Crystal record: In2Ga2Te3S (Fmm2)

This crystal was modelled from InGaTe2 (I4/mcm) by replacing 25% of the Te by S in an ordered pattern.

We optimised the atoms and lattice with plane-wave r2SCAN in VASP, keeping the symmetry. For comparison we relaxed it with PBEsol (GPAW) and the machine-learned potential MACE-MPA-0.

Computing times, on virtual CPUs of a shared AMD EPYC server
Method | k-points | One run
r2SCAN (VASP) | 5×5×5 | not given
r2SCAN (GPAW) | 5×5×5 | 9.2 min on 8 CPUs
PBEsol (GPAW) | 5×5×5 | 3.9 min on 2 CPUs
MS1 (VASP) | 5×5×5 | not given
HSE06 (VASP) | 3×3×3 | not given
MACE-MPA-0 | n/a | under 1 s on 1 CPU
One run is the wall time to compute the 8-atom cell from scratch, at fixed geometry with those k-points, plus any analysis of its bands, orbitals and charges, which differs between methods.

A machine-learned potential finds that this structure, once disturbed, distorts and gains at least 7 meV per atom. The formation energy's elemental references include the S8 molecule.

The crystal is orthorhombic (Fmm2). Its primitive cell in JSON:
{"lattice_angstrom": [[-4.2011, 4.2011, 3.2925], [4.2011, -4.2011, 3.2925], [4.2451, 4.2451, -3.2925]], "species": ["Ga", "Ga", "In", "In", "S", "Te", "Te", "Te"], "fractional": [[0.2428, 0.7428, 0.5087], [0.7659, 0.2659, 0.5087], [0.7563, 0.7563, 0.0125], [0.2563, 0.2563, 0.0125], [0.1434, 0.6434, 0.7867], [0.8254, 0.3254, 0.1507], [0.6745, 0.8356, 0.5101], [0.3356, 0.1745, 0.5101]]}

Ga has 1 S at 2.29 and 3 Te at 2.65 to 2.66 Å.

At 0 K, PBEsol finds it unstable, with imaginary vibration at the zone centre (down to 37i cm⁻¹).

Formation energy (eV/atom): r2SCAN gives −0.415, PBEsol gives −0.319, MACE-MPA-0 gives −0.372
Volume per atom (Å³): r2SCAN gives 29.36, PBEsol gives 27.07, MACE-MPA-0 gives 30.21

It has no band gap in r2SCAN.